Relaxed structures: In3GaSe3S

Sheets with different numbers of (001) layers were taken from layered In3GaSe3S, stacked as in the bulk. Indices refer to the conventional cell of the ordered crystal (Pm). Each sheet stands free in vacuum, and its atoms and in-plane lattice relaxed.

In3GaSe3S (Pm), relaxed in PBE+D3(BJ) (VASP):
{"group": "Pm", "cell": {"a": 6.806, "b": 3.932, "c": 8.479, "beta": 105.56}, "sites": [["Ga", "1b", 0.4884, 0.5, 0.9943], ["In", "1a", 0.0077, 0, 0.9976], ["In", "1a", 0.1154, 0, 0.3375], ["In", "1b", 0.6026, 0.5, 0.3178], ["S", "1b", 0.1363, 0.5, 0.8592], ["Se", "1a", 0.6035, 0, 0.8565], ["Se", "1a", 0.8232, 0, 0.4861], ["Se", "1b", 0.3383, 0.5, 0.4972]]}

A sheet of In3GaSe3S (Pm), 1 layer, relaxed in PBE+D3(BJ) (VASP):
8
Lattice="3.9213 0 0 0 6.7869 0 0 0 18.2268" pbc="T T F"
Se 1.961 3.441 6.465
Se 0 6.738 6.585
In 0 2.285 7.781
In 1.961 5.628 7.972
In 0 2.322 10.558
Ga 1.961 5.591 10.616
S 1.961 3.501 11.712
Se 0 6.692 11.749

A sheet of In3GaSe3S (Pm), 2 layers, relaxed in PBE+D3(BJ) (VASP):
16
Lattice="3.9252 0 0 0 6.7946 0 0 0 26.3717" pbc="T T F"
Se 1.963 3.436 6.438
Se 0 6.749 6.568
In 0 2.29 7.764
In 1.963 5.626 7.94
In 0 2.33 10.543
Ga 1.963 5.592 10.58
S 1.963 3.507 11.692
Se 0 6.697 11.702
Se 0 2.22 14.747
Se 1.963 5.709 14.66
In 0 4.545 15.957
In 1.963 1.115 16.137
In 0 4.585 18.731
Ga 1.963 1.074 18.783
Se 0 2.168 19.922
S 1.963 5.773 19.872
